Computed properties of Hf4AgC2S (P-6m2)

Hf4AgC2S was built from Hf4AuC2S (P-6m2) by replacing Au by Ag.

Structure relaxed by PBEsol in a DFT program. Relaxed separately: the hybrid HSE06.

Computing times, on virtual CPUs of a shared AMD EPYC server
Method | k-points | One run
PBEsol | 14×14×3 | 55 s on 1 CPU
r2SCAN | 14×14×3 | 88 s on 1 CPU
HSE06 | 11×11×3 | 49 s on 8 CPUs
HSE03 | 11×11×3 | 49 s on 8 CPUs
One run is the wall time to compute the 8-atom cell from scratch, at fixed geometry with those k-points, plus any analysis of its bands, orbitals and charges, which differs between methods.

PBEsol: This metal's shear constants change too much with the k-mesh or smearing to give. The formation energy's elemental references include diamond-cubic C and the S8 molecule. The resistivity is only the part that phonons cause in a perfect, ordered crystal, by the Boltzmann equation with harmonic phonons and no thermal expansion. In tests, half of 74 compounds measured 1.1 to 2 times r2SCAN's value, or 1.2 to 2.1 times PBEsol's, in part from their defects. A quarter measured more, carbides often several times as much, and a few about a third less than was computed. Spin-orbit coupling is left out, and can matter with Hf: in tests with Ta, W, Re, Ir and Pt, leaving it out put the resistivity 4 to 36% low. The mean over directions is the inverse of the mean conductivity, and is near a polycrystal's value. HSE06 tends to make a metal's bands too wide and its moments too large, so a GGA is often nearer to measurement.

The crystal is hexagonal (P-6m2). Its primitive cell in extended XYZ format, in Å:
8
Lattice="3.2852 0 0 -1.6426 2.8451 0 0 0 13.1758" pbc="T T T"
C 1.643 0.948 3.555
C 1.643 0.948 9.621
S 0 1.897 6.588
Hf 0 0 4.795
Hf 0 0 8.381
Hf 0 1.897 2.325
Hf 0 1.897 10.851
Ag 0 0 0

Method | Formation energy (eV/atom) | Volume per atom (Å³) | Resistivity from phonons at 300 K (mean over directions), in μΩ cm | Bulk modulus (GPa)
PBEsol | −0.977 | 15.39 | 44.2 | 157
HSE06 | −0.995 | 15.91 | n/a | n/a

It has no band gap in PBEsol, and the states at the Fermi level are mainly Hf d. It has none in HSE06 or HSE03 either.

At 0 K, PBEsol finds no imaginary vibration in a supercell of 400 atoms.